Crystal record: Au3Ag3In2 (P-6m2)

This crystal was derived from Au3Cu3Sn2 (P-6m2; itself made from Au3Sn by substitution) by replacing Cu by Ag, then replacing Sn by In.

Method
Structure relaxed by PBEsol in the program GPAW. Relaxed separately: the machine-learned potential PET-OMat-S.

Computing times, on virtual CPUs of a shared server
Method | k-points | One run
PBEsol (GPAW) | 7×7×7 | 2.3 min on 2 CPUs
PET-OMat-S | n/a | under 1 s on 1 CPU
One run is the wall time to compute the 8-atom cell from scratch, at fixed geometry with those k-points, plus any analysis of its bands, orbitals and charges, which differs between methods.

The density of states is a broadened average over interpolated bands, and can be 20% or more from the value at the Fermi level itself.

Structure
The crystal is hexagonal (P-6m2). Its primitive cell in extended XYZ format, in Å:
8
Lattice="5.9037 0 0 -2.9519 5.1128 0 0 0 4.7329" pbc="T T T"
Ag 2.952 3.402 0
Ag 1.482 0.855 0
Ag 4.422 0.855 0
In 0 0 2.366
In 0 3.409 0
Au 2.952 0.016 2.366
Au 4.414 2.548 2.366
Au 1.49 2.548 2.366

Properties
Property | Method and value
Formation energy (eV/atom) | PBEsol gives −0.127, PET-OMat-S gives −0.115
Volume per atom (Å³) | PBEsol gives 17.86, PET-OMat-S gives 18.90
Bulk modulus (GPa) | PET-OMat-S gives 89
Density of states at E_F (states/eV per atom) | PBEsol gives 0.35

It has no band gap in PBEsol.

Stability
At 0 K, PET-OMat-S finds no imaginary vibration in a supercell of 64 atoms.